Crystal record: Ag2CdV2O7 (P-421m)

The starting structure is that of Na2ZnV2O7 (P-421m), with Na replaced by Ag, and Zn replaced by Cd.

VASP relaxed the atoms and the lattice in PBE+U, with PBE PAW potentials (O, V_pv, Ag, Cd), a 520 eV cutoff, Gaussian smearing of 0.05 eV, U = 3.25 eV on V d and 3×3×4 k-points along the computed cell's own vectors. r2SCAN was run once at that geometry, with no U, from the same starting spins. The spins are collinear and spin–orbit coupling is left out, so no moment has an orbital part. An atom's moment is the part within a sphere round it, so the atoms' moments needn't add up to the cell's.

Computing times, on virtual CPUs of a shared server
Method | k-points | Work | Runs | Total CPU time
PBE+U (VASP) | 3×3×4 | 1 cell of 24 atoms, relaxed | 4 | 95 min
r2SCAN (VASP) | 3×3×4 | 1 cell of 24 atoms, fixed geometry | 1 | 44 min
A total includes any relaxation, mostly from another method's geometry, and further runs for band edges, spin states, other properties or references, whose cells and meshes can differ.

A machine-learned potential finds that the relaxed structure, once disturbed, distorts and gains about 47 meV per atom or more. The PBE+U formation energy is against the pure elements, each relaxed by the same method but with no U on V. It includes the fitted corrections of Wang et al. (2021) that the Materials Project uses: −0.687 eV for each O and −1.700 eV for each V. In a test on known compounds, such values lay typically 0.05 eV per atom from measured enthalpies, and over 0.18 in one case of ten. It doesn't show whether the crystal is stable against other compounds.

The crystal is tetragonal (P-421m). Its 24-atom cell in POSCAR format:
Ag2CdV2O7
1.0
8.8029 0 0
0 8.8029 0
0 0 5.2672
O V Ag Cd
14 4 4 2
Direct
0.6542 0.8458 0.8003
0 0.5 0.7827
0.8185 0.9104 0.2424
0.4104 0.3185 0.2424
0.1542 0.6542 0.1997
0.1815 0.0896 0.2424
0.8458 0.3458 0.1997
0.5 0 0.2173
0.5896 0.6815 0.2424
0.6815 0.4104 0.7576
0.9104 0.1815 0.7576
0.3458 0.1542 0.8003
0.3185 0.5896 0.7576
0.0896 0.8185 0.7576
0.1425 0.6425 0.8823
0.6425 0.8575 0.1177
0.3575 0.1425 0.1177
0.8575 0.3575 0.8823
0.1892 0.3108 0.5592
0.3108 0.8108 0.4408
0.6892 0.1892 0.4408
0.8108 0.6892 0.5592
0 0 0
0.5 0.5 0

Spin moments in μB, in the same order of atoms:
PBE+U: 0.00 0.00 0.00 0.00 0.00 0.00 0.00 0.00 0.00 0.00 0.00 0.00 0.00 0.00 0.00 0.00 0.00 0.00 0.00 0.00 0.00 0.00 0.00 0.00
r2SCAN: 0.00 0.00 0.00 0.00 0.00 0.00 0.00 0.00 0.00 0.00 0.00 0.00 0.00 0.00 0.00 0.00 0.00 0.00 0.00 0.00 0.00 0.00 0.00 0.00

Property | Method and value
Net spin moment of the 24-atom cell | PBE+U gives 0.00 μB, r2SCAN gives 0.01 μB
Formation energy | PBE+U gives −1.641 eV/atom
Volume | PBE+U gives 17.01 Å³ per atom

In PBE+U the state given has no atom with a moment of 0.1 μB or more, and a gap at the computed k-points. Its spins started with sizes of 3 μB on V. The crystal was first relaxed from a start with parallel spins, and two other patterns of signs were then tried at that geometry. Both ended with much the same moments as the first. An order that wasn't tried may lie lower. The relaxation kept the symmetry of the atoms and their starting spins. Any distortions of under 0.02 Å were then averaged out.